CaY3Au4Li4 (Cm)

CaY3Au4Li4 was built from CaAuAg (Imm2) by replacing Ag by Li, then replacing 75% of the Ca by Y in an ordered pattern.

Structure relaxed by r2SCAN in a DFT program. Relaxed separately: PBEsol and the machine-learned potential PET-MAD-S 1.6.

Computing times, on virtual CPUs of a shared AMD EPYC server
Method | k-points | One run
r2SCAN | 5×5×5 | 2.1 min on 1 CPU
PBEsol | 5×5×5 | 89 s on 1 CPU
r2SCAN+SOC | 5×5×5 | 2.5 min on 2 CPUs
PET-MAD-S 1.6 | n/a | under 1 s on 1 CPU
One run is the wall time to compute the 12-atom cell from scratch, at fixed geometry with those k-points, plus any analysis of its bands, orbitals and charges, which differs between methods.

The density of states is a broadened average over interpolated bands, and can be 20% or more from the value at the Fermi level itself.

Property | r2SCAN | PBEsol | PET-MAD-S 1.6
Formation energy (eV/atom) | −0.573 | −0.529 | −0.555
Volume per atom (Å³) | 20.86 | 20.23 | 20.84
Bulk modulus (GPa) | n/a | n/a | 55
Density of states within 0.4 eV of E_F (states/eV per atom) | 0.62 | 0.67 | n/a

It has no band gap in r2SCAN.

At 0 K, r2SCAN finds no imaginary vibration at the zone centre. Its r2SCAN energy of mixing from CaAuLi and YAuLi in the Imm2 structure is −4 meV/atom.

The crystal is monoclinic (Cm). Its primitive cell in POSCAR format:
CaY3Au4Li4
1.0
-2.2182 3.7235 -3.7842
-2.2182 -3.7235 -3.7842
-6.6613 -3.7235 3.7882
Y Ca Li Au
3 1 4 4
Direct
0.9952 0.9932 0.002
0.4978 0.9918 0.506
0.5497 0.5903 0.9594
0.0392 0.5868 0.4525
0.8834 0.175 0.3159
0.3806 0.1839 0.8097
0.9936 0.5709 0.8097
0.4909 0.5675 0.3159
0.1417 0.4107 0.1432
0.6435 0.4111 0.654
0.0651 0.9895 0.654
0.554 0.9985 0.1432